Relaxed structures: ZrTiGe2

A uniaxial stress strained ZrTiGe2 along [0001]. Positive strain is tensile. Indices refer to the conventional cell of the ordered crystal (R-3m). On the cubic axes of the simpler crystal in which Ti and Zr aren't told apart, [0001] is of the type <111>. The atoms and the rest of the lattice relaxed, so that the only stress is the imposed one.

ZrTiGe2 (R-3m), -1.6% uniaxial strain along [0001], relaxed in PBE (VASP):
{"group": "R-3m", "cell": {"a": 3.842, "c": 17.814}, "sites": [["Ge", "6c", 0, 0, 0.2439], ["Ti", "3b", 0, 0, 0.5], ["Zr", "3a", 0, 0, 0]]}

ZrTiGe2 (R-3m), -0.8% uniaxial strain along [0001], relaxed in PBE (VASP):
{"group": "R-3m", "cell": {"a": 3.828, "c": 17.959}, "sites": [["Ge", "6c", 0, 0, 0.244], ["Ti", "3b", 0, 0, 0.5], ["Zr", "3a", 0, 0, 0]]}

ZrTiGe2 (R-3m), +0.8% uniaxial strain along [0001], relaxed in PBE (VASP):
{"group": "R-3m", "cell": {"a": 3.802, "c": 18.248}, "sites": [["Ge", "6c", 0, 0, 0.2442], ["Ti", "3b", 0, 0, 0.5], ["Zr", "3a", 0, 0, 0]]}

ZrTiGe2 (R-3m), +1.6% uniaxial strain along [0001], relaxed in PBE (VASP):
{"group": "R-3m", "cell": {"a": 3.789, "c": 18.393}, "sites": [["Ge", "6c", 0, 0, 0.2442], ["Ti", "3b", 0, 0, 0.5], ["Zr", "3a", 0, 0, 0]]}

ZrTiGe2 (R-3m), +1.6% uniaxial strain along [0001], other dimensions held, relaxed in PBE (VASP):
{"group": "R-3m", "cell": {"a": 3.815, "c": 18.393}, "sites": [["Ge", "6c", 0, 0, 0.2443], ["Ti", "3b", 0, 0, 0.5], ["Zr", "3a", 0, 0, 0]]}
